Magnetic moments of Ni4Mn3SnO12 (Im-3)

The starting structure is that of Mn7PbO12 (Im-3), with the Mn on one of its sites replaced by Ni, and Pb replaced by Sn.

VASP relaxed the atoms and the lattice in PBE+U, with PBE PAW potentials (O, Mn_pv, Ni_pv, Sn_d), a 520 eV cutoff, Gaussian smearing of 0.05 eV, U = 3.9 eV on Mn d, U = 6.2 eV on Ni d and 5×5×5 k-points along the computed cell's own vectors. r2SCAN was run once at that geometry, with no U, from the same starting spins. The spins are collinear and spin–orbit coupling is left out, so no moment has an orbital part. An atom's moment is the part within a sphere round it, so the atoms' moments needn't add up to the cell's. In a test, such moments on V to Ni lay typically 0.2 to 0.4 μB from measured ordered moments. In a test, a search of spin orders like the one below ended with antiparallel spins for three in four known antiferromagnets, and with parallel ones for seven in eight ferromagnets.

Computing times, on virtual CPUs of a shared server
Method | k-points | Work | Runs | Total CPU time
PBE+U (VASP) | 5×5×5 | 1 cell of 20 atoms, relaxed | 10 | 6.7 h
r2SCAN (VASP) | 5×5×5 | 1 cell of 20 atoms, fixed geometry | 1 | 28 min
A total includes any relaxation, mostly from another method's geometry, and further runs for band edges, spin states, other properties or references, whose cells and meshes can differ.

A machine-learned potential finds that the relaxed structure, once disturbed, distorts and gains about 70 meV per atom or more. In a metal, r2SCAN tends to overstate moments. The PBE+U formation energy is against the pure elements, each relaxed by the same method but with no U on Mn or Ni. It includes the fitted corrections of Wang et al. (2021) that the Materials Project uses: −0.687 eV for each O, −1.668 eV for each Mn and −2.541 eV for each Ni. In a test on known compounds, such values lay typically 0.05 eV per atom from measured enthalpies, and over 0.18 in one case of ten. It doesn't show whether the crystal is stable against other compounds.

Net spin moment of the 20-atom cell: PBE+U gives 16.72 μB, r2SCAN gives 16.41 μB
Formation energy: PBE+U gives −1.390 eV/atom
Volume: PBE+U gives 10.04 Å³ per atom

In PBE+U the state given has parallel spins, and no gap or one of under 0.1 eV. Its spins started with sizes of 5 μB on Mn and 1 μB on Ni. The crystal was first relaxed from a start with parallel spins, and two other patterns of signs were then tried at that geometry. The first state is the one given. The nearest other had antiparallel spins that don't cancel, with a net moment of 7.00 μB for this cell, and lay 54 meV per atom of Mn or Ni above it. An order that wasn't tried may lie lower. The relaxation kept the symmetry of the atoms and their starting spins. Any distortions of under 0.02 Å were then averaged out.

The crystal is cubic (Im-3). Its 20-atom cell in POSCAR format:
Ni4Mn3SnO12
1.0
-3.6885 3.6885 3.6885
3.6885 -3.6885 3.6885
3.6885 3.6885 -3.6885
O Mn Ni Sn
12 3 4 1
Direct
0.174 0.8709 0.6969
0.826 0.1291 0.3031
0.826 0.5229 0.6969
0.174 0.4771 0.3031
0.8709 0.6969 0.174
0.1291 0.3031 0.826
0.5229 0.6969 0.826
0.4771 0.3031 0.174
0.6969 0.174 0.8709
0.3031 0.826 0.1291
0.6969 0.826 0.5229
0.3031 0.174 0.4771
0.5 0 0.5
0 0.5 0.5
0.5 0.5 0
0 0 0.5
0.5 0 0
0 0.5 0
0.5 0.5 0.5
0 0 0

Spin moments in μB, in the same order of atoms:
PBE+U: −0.11 −0.11 −0.11 −0.11 −0.11 −0.11 −0.11 −0.11 −0.11 −0.11 −0.11 −0.11 3.92 3.92 3.92 1.47 1.47 1.47 1.47 0.02
r2SCAN: 0.00 0.00 0.00 0.00 0.00 0.00 0.00 0.00 0.00 0.00 0.00 0.00 3.78 3.78 3.78 1.15 1.15 1.15 1.15 −0.05